Relaxed structures: Hf3ZrSi4Se2S2

One point defect at a time was put into Hf3ZrSi4Se2S2: Se-on-S antisite; Hf vacancy (next to 4 S, 1 Se and 4 Si). The perfect cell has 48 atoms. Its lattice was held, and the atoms relaxed.

Hf3ZrSi4Se2S2 (Cm), relaxed in PBEsol:
{"group": "Cm", "cell": {"a": 7.045, "b": 7.045, "c": 8.965, "beta": 113.14}, "sites": [["Hf", "2a", 0.3687, 0, 0.7376], ["Hf", "4b", 0.3782, 0.25, 0.2563], ["S", "4b", 0.0638, 0.25, 0.6277], ["Se", "2a", 0.1906, 0.5, 0.3811], ["Se", "2a", 0.1914, 0, 0.3828], ["Si", "2a", 0.2492, 0.5, 0.9984], ["Si", "2a", 0.2493, 0, 0.9984], ["Si", "4b", 0.4992, 0.2499, 0.9984], ["Zr", "2a", 0.3684, 0.5, 0.7369]]}

A neutral Se-on-S antisite in Hf3ZrSi4Se2S2 (Cm), 48-atom cell, relaxed in PBEsol:
48
Lattice="0 3.5226 8.2443 -7.0452 -7.0452 0 7.0452 -7.0452 0" pbc="T T T"
Si 0.001 -12.326 0.018
Si -1.761 -10.564 0.004
Si 1.761 -10.564 0.004
Si -3.519 -8.807 0.007
Si -0.001 -8.806 0.008
Si 3.519 -8.807 0.007
Si -5.282 -7.044 0.022
Si -1.76 -7.046 0.011
Si 1.76 -7.045 0.011
Si 5.282 -7.045 0.021
Si -3.52 -5.283 0.007
Si 0.001 -5.287 0.012
Si 3.519 -5.283 0.007
Si -1.763 -3.525 0.008
Si 1.763 -3.526 0.008
Si -0.001 -1.763 0.023
Hf -1.758 -8.805 2.16
Zr 1.758 -8.805 2.166
Hf -5.257 -5.256 2.152
Zr -1.759 -5.287 2.167
Hf 1.759 -5.287 2.161
Zr 5.258 -5.257 2.159
Hf -1.789 -1.789 2.154
Zr 1.788 -1.788 2.16
S 0 -10.561 3.062
S -3.516 -7.046 3.066
S 0 -7.046 3.068
S 3.516 -7.045 3.066
S -3.523 -3.523 3.069
S 0 -3.529 3.063
S 3.523 -3.523 3.07
Se 0 0 3.149
Se -1.76 -8.809 5.089
Se 1.76 -8.809 5.103
Se -5.278 -5.275 5.097
Se -1.761 -5.282 5.1
Se 1.761 -5.283 5.086
Se 5.279 -5.275 5.11
Se -1.768 -1.769 5.094
Se 1.768 -1.769 5.107
Hf 0 -10.567 6.141
Hf -3.522 -7.045 6.125
Hf 0 -7.045 6.126
Hf 3.522 -7.045 6.124
Hf -3.523 -3.522 6.136
Hf 0 -3.523 6.129
Hf 3.523 -3.522 6.136
Hf 0 0 6.139

A neutral Hf vacancy (next to 4 S, 1 Se and 4 Si) in Hf3ZrSi4Se2S2 (Cm), 48-atom cell, relaxed in PBEsol:
47
Lattice="0 3.5226 8.2443 -7.0452 -7.0452 0 7.0452 -7.0452 0" pbc="T T T"
Si 0.01 -12.324 0.02
Si -1.761 -10.56 0.027
Si 1.759 -10.578 0.017
Si -3.514 -8.806 0.024
Si -0.008 -8.806 0.024
Si -1.761 -7.055 0.023
Si -5.278 -7.035 0.016
Si 1.755 -7.035 0.016
Si -3.532 -5.288 0.015
Si 0.01 -5.288 0.015
Si 3.513 -5.279 0.02
Si -1.761 -3.486 0.006
Si 1.764 -3.533 0.017
Hf -1.761 -8.802 2.184
Zr 1.789 -8.808 2.2
Hf -5.279 -5.284 2.217
Zr -1.761 -5.259 2.194
Hf 1.757 -5.284 2.217
Zr 5.284 -5.31 2.204
Zr 1.734 -1.762 2.2
S 0 -10.568 3.095
S -3.523 -7.046 3.09
S 0 -7.046 3.09
S 3.483 -7.007 3.076
S -3.56 -3.561 3.067
S 0.037 -3.561 3.067
S 3.522 -3.523 3.095
S 0.04 0.038 3.076
Se -1.761 -1.771 5.035
Se -1.761 -8.799 5.067
Se 1.756 -8.806 5.093
Se -5.279 -5.284 5.083
Se -1.761 -5.292 5.092
Se 1.756 -5.284 5.083
Se 5.284 -5.275 5.08
Se 1.767 -1.761 5.093
Hf -0.001 -10.575 6.103
Hf 3.544 -7.055 6.088
Hf -3.525 -7.039 6.117
Hf 0.003 -7.039 6.117
Hf -3.505 -3.512 6.099
Hf -0.017 -3.512 6.099
Hf 3.524 -3.53 6.103
Hf -0.021 -0.01 6.088
Si 3.56 -5.285 8.243
Si 5.284 -3.554 8.241
Si -0.037 1.761 8.243
